InGa5Se6 (Cm)

This crystal was derived from GaSe (R3m) by replacing 16.7% of the Ga by In in an ordered pattern.

Structure relaxed by r2SCAN+D3(BJ) in the program VASP. Also run on that structure: the hybrid HSE06@PBE (GPAW). Relaxed separately: PBE+D3(BJ) (GPAW) and the machine-learned potential PET-OMat-S+D3(BJ).

Computing times, on virtual CPUs of a shared server
Method | k-points | One run
r2SCAN+D3(BJ) (VASP) | 5×5×4 | not given
r2SCAN+D3(BJ) (GPAW) | 5×5×4 | 11 min on 8 CPUs
PBE+D3(BJ) (GPAW) | 5×5×4 | 3.7 min on 2 CPUs
HSE06@PBE (GPAW) | 3×3×2 | 2.7 min on 2 CPUs
PET-OMat-S+D3(BJ) | n/a | under 1 s on 1 CPU
One run is the wall time to compute the 12-atom cell from scratch, at fixed geometry with those k-points, plus any analysis of its bands, orbitals and charges, which differs between methods.

The crystal is monoclinic (Cm). Its primitive cell in extended XYZ format, in Å:
12
Lattice="5.7002 -3.291 0.0062 -5.6991 -3.2891 -0.0031 1.8936 -1.0933 -8.0996" pbc="T T T"
In -0.01 -4.381 -6.883
Ga 3.791 -4.382 -6.858
Ga 1.89 -1.092 -6.861
Ga -1.9 -3.29 -1.358
Ga 1.905 -3.294 -1.206
Ga 0.006 -6.582 -1.206
Se -2.021 -3.219 -5.659
Se 2.002 -3.221 -5.66
Se 5.691 -3.414 -5.657
Se 0.037 -2.179 -2.393
Se 3.806 -2.233 -2.39
Se 1.869 -5.465 -2.395

Property | r2SCAN+D3(BJ) | HSE06@PBE | PBE+D3(BJ) | PET-OMat-S+D3(BJ)
Band gap (eV) | 1.26 | 1.53 | 0.66 | n/a
Formation energy (eV/atom) | −0.668 | n/a | −0.546 | −0.538
Volume per atom (Å³) | 25.32 | n/a | 25.33 | 25.30
Bulk modulus (GPa) | n/a | n/a | n/a | 30
Harmonic-mean electron mass (m_e) | 0.139 | n/a | 0.099 | n/a
Harmonic-mean hole mass (m_e) | 0.30 | n/a | 0.19 | n/a

In r2SCAN+D3(BJ) the gap is direct; the valence edge is mainly Se p; the conduction edge is mainly Ga s and Se s.

At 0 K, PET-OMat-S+D3(BJ) finds no imaginary vibration in a supercell of 48 atoms.